Relaxed structures: VMn

Films of VMn with (110) faces were cut to different thicknesses. Each has the bulk's composition, and bare surfaces. The in-plane lattice was held at the bulk's, and all atoms relaxed.

The (110) surface of VMn (Pm-3m), 11.9 Å film, relaxed in LDA (Quantum ESPRESSO) (doubtful):
12
Lattice="2.8105 0 0 0 3.9746 0 0 0 22.942" pbc="T T F"
V 1.405 0 6.515
Mn 0 1.987 6.633
Mn 0 0 8.488
V 1.405 1.987 8.471
V 1.405 0 10.477
Mn 0 1.987 10.479
Mn 0 0 12.463
V 1.405 1.987 12.465
V 1.405 0 14.471
Mn 0 1.987 14.454
Mn 0 0 16.309
V 1.405 1.987 16.427

The (110) surface of VMn (Pm-3m), 15.9 Å film, relaxed in LDA (Quantum ESPRESSO) (doubtful):
16
Lattice="2.8105 0 0 0 3.9746 0 0 0 26.9188" pbc="T T F"
V 1.405 0 6.515
Mn 0 1.987 6.634
Mn 0 0 8.488
V 1.405 1.987 8.472
V 1.405 0 10.478
Mn 0 1.987 10.483
Mn 0 0 12.467
V 1.405 1.987 12.466
V 1.405 0 14.453
Mn 0 1.987 14.452
Mn 0 0 16.436
V 1.405 1.987 16.44
V 1.405 0 18.447
Mn 0 1.987 18.431
Mn 0 0 20.285
V 1.405 1.987 20.404
